Relaxed structures: Ge2Ga2Te5

In Ge2Ga2Te5, every Te atom was replaced by S or Se. Each began in the structure of Ge2Ga2Te5, and the atoms and the lattice relaxed within its symmetry.

Ge2Ga2Te5 (P-3m1), unstable to distortion according to a learned potential, relaxed in rev-vdW-DF2 (Quantum ESPRESSO):
{"group": "P-3m1", "cell": {"a": 4.123, "c": 16.683}, "sites": [["Ga", "2c", 0, 0, 0.3253], ["Ge", "2d", "1/3", "2/3", 0.8929], ["Te", "1a", 0, 0, 0], ["Te", "2d", "1/3", "2/3", 0.2065], ["Te", "2d", "1/3", "2/3", 0.5929]]}
